Relaxed structures: ZrTiSi

One point defect at a time was put into ZrTiSi: Si vacancy (next to 6 Ti and 3 Zr); Si-on-Ti antisite; Zr vacancy. The perfect cell has 27 atoms. Its lattice was held, and the atoms relaxed.

A neutral Si vacancy (next to 6 Ti and 3 Zr) in ZrTiSi (P31m), 27-atom cell, relaxed in r2SCAN (VASP):
{"group": "R3m", "cell": {"a": 12.175, "c": 11.109}, "sites": [["Si", "3a", 0, 0, 0.346], ["Si", "3a", 0, 0, 0.9876], ["Si", "18c", 0.0013, 0.3312, 0.1665], ["Ti", "9b", 0.1573, 0.0786, 0.5286], ["Ti", "9b", 0.1574, 0.0787, 0.166], ["Ti", "9b", 0.1578, 0.0789, 0.8064], ["Zr", "9b", 0.045, 0.5225, 0.3305], ["Zr", "9b", 0.063, 0.5315, 0.6638], ["Zr", "9b", 0.0649, 0.5325, 0.0049]]}

A neutral Si vacancy (next to 6 Ti and 3 Zr) in ZrTiSi (P31m), 27-atom cell, relaxed in PBEsol (VASP):
{"group": "R3m", "cell": {"a": 12.091, "c": 10.985}, "sites": [["Si", "3a", 0, 0, 0.3452], ["Si", "3a", 0, 0, 0.9882], ["Si", "18c", 0.0013, 0.3365, 0.8331], ["Ti", "9b", 0.1577, 0.0789, 0.5276], ["Ti", "9b", 0.1592, 0.0796, 0.8087], ["Ti", "9b", 0.1596, 0.0798, 0.1655], ["Zr", "9b", 0.0463, 0.5231, 0.3314], ["Zr", "9b", 0.0622, 0.5311, 0.6635], ["Zr", "9b", 0.065, 0.5325, 0.0038]]}

A neutral Si-on-Ti antisite in ZrTiSi (P31m), 27-atom cell, relaxed in r2SCAN (VASP):
27
Lattice="7.0291 0 -3.7028 -3.5145 -6.0873 -3.7028 -3.5145 6.0873 -3.7028" pbc="T T T"
Ti -0.871 -1.499 -9.267
Ti 1.734 0.005 -9.267
Si -0.801 1.388 -9.252
Zr 1.447 -2.506 -7.383
Zr -2.832 0.03 -7.425
Si 0.028 -0.048 -7.391
Zr 1.39 2.467 -7.425
Si -3.518 -2.015 -5.563
Ti -0.868 -1.512 -5.555
Ti 1.743 -0.004 -5.555
Si -3.525 2.032 -5.563
Si 3.504 2.039 -5.563
Si 0.003 4.069 -5.563
Si -0.087 -4.02 -5.537
Si 3.525 -1.934 -5.537
Ti -0.869 1.506 -5.536
Zr -2.128 -3.608 -3.673
Zr 1.445 -2.503 -3.716
Zr -2.861 0.003 -3.713
Si 0.009 -0.015 -3.691
Zr 4.188 0.039 -3.673
Zr 1.428 2.479 -3.713
Zr -2.085 3.611 -3.706
Si -3.501 6.064 -3.729
Ti -0.882 1.527 -1.881
Ti -0.882 -1.514 -1.842
Ti 1.753 0.007 -1.842

A neutral Si-on-Ti antisite in ZrTiSi (P31m), 27-atom cell, relaxed in PBEsol (VASP):
27
Lattice="6.981 0 -3.6615 -3.4905 -6.0457 -3.6615 -3.4905 6.0457 -3.6615" pbc="T T T"
Ti -0.872 -1.497 -9.165
Ti 1.732 0.007 -9.165
Si -0.819 1.418 -9.152
Zr 1.435 -2.486 -7.305
Zr -2.813 0.026 -7.34
Si 0.029 -0.049 -7.31
Zr 1.384 2.449 -7.34
Si -0.072 -3.994 -5.477
Si -3.493 -1.999 -5.501
Si 3.495 -1.935 -5.477
Ti -0.865 -1.509 -5.491
Ti 1.74 -0.006 -5.491
Ti -0.866 1.501 -5.476
Si -3.499 2.017 -5.5
Si 3.478 2.025 -5.501
Si 0.003 4.039 -5.5
Zr 1.433 -2.482 -3.672
Zr -2.841 0.001 -3.669
Zr 1.419 2.461 -3.669
Zr -2.07 3.586 -3.665
Si -3.475 6.019 -3.689
Zr -2.107 -3.584 -3.636
Si 0.008 -0.014 -3.647
Zr 4.157 0.033 -3.636
Ti -0.88 1.524 -1.853
Ti -0.884 -1.514 -1.821
Ti 1.753 0.008 -1.821

A neutral Zr vacancy in ZrTiSi (P31m), 27-atom cell, relaxed in r2SCAN (VASP):
26
Lattice="7.0291 0 -3.7028 -3.5145 -6.0873 -3.7028 -3.5145 6.0873 -3.7028" pbc="T T T"
Si -0.006 0.01 -11.077
Ti -0.83 -1.536 -9.219
Ti 1.746 -0.049 -9.219
Zr -2.86 -0.004 -7.403
Si -0.05 0.086 -7.43
Zr 1.434 2.475 -7.403
Ti 2.591 -4.488 -5.605
Si -3.482 -2.028 -5.575
Ti -0.846 -1.522 -5.599
Ti 1.741 -0.028 -5.599
Si -3.527 2.016 -5.554
Si 3.498 2.002 -5.575
Si 0.018 4.062 -5.554
Si -0.02 -4.074 -5.531
Si 3.539 -2.02 -5.531
Ti -0.884 1.53 -5.529
Zr -2.074 -3.61 -3.699
Zr 1.432 -2.48 -3.671
Zr -2.828 -0.006 -3.705
Si 0.01 -0.017 -3.718
Zr 4.163 -0.009 -3.699
Zr 1.419 2.446 -3.705
Zr -2.081 3.604 -3.722
Ti -0.861 -1.5 -1.846
Ti 1.729 -0.004 -1.846
Ti -0.885 1.534 -1.84

A neutral Zr vacancy in ZrTiSi (P31m), 27-atom cell, relaxed in PBEsol (VASP):
26
Lattice="6.981 0 -3.6615 -3.4905 -6.0457 -3.6615 -3.4905 6.0457 -3.6615" pbc="T T T"
Si 0.002 -0.003 -10.954
Ti -0.824 -1.533 -9.107
Ti 1.739 -0.053 -9.107
Zr -2.846 -0.001 -7.32
Si -0.06 0.104 -7.346
Zr 1.424 2.465 -7.32
Ti 2.571 -4.453 -5.557
Si -0.017 -4.045 -5.479
Si -3.459 -2.014 -5.504
Si 3.512 -2.008 -5.479
Ti -0.841 -1.52 -5.54
Ti 1.736 -0.031 -5.54
Ti -0.885 1.533 -5.459
Si -3.507 2.001 -5.49
Si 3.473 1.989 -5.504
Si 0.021 4.038 -5.49
Zr -2.056 -3.591 -3.66
Zr -2.812 0.002 -3.662
Si 0.009 -0.016 -3.679
Zr 4.138 -0.015 -3.66
Zr 1.405 2.436 -3.662
Zr -2.064 3.576 -3.676
Zr 1.425 -2.468 -3.636
Ti -0.859 -1.501 -1.83
Ti 1.729 -0.006 -1.83
Ti -0.882 1.527 -1.814
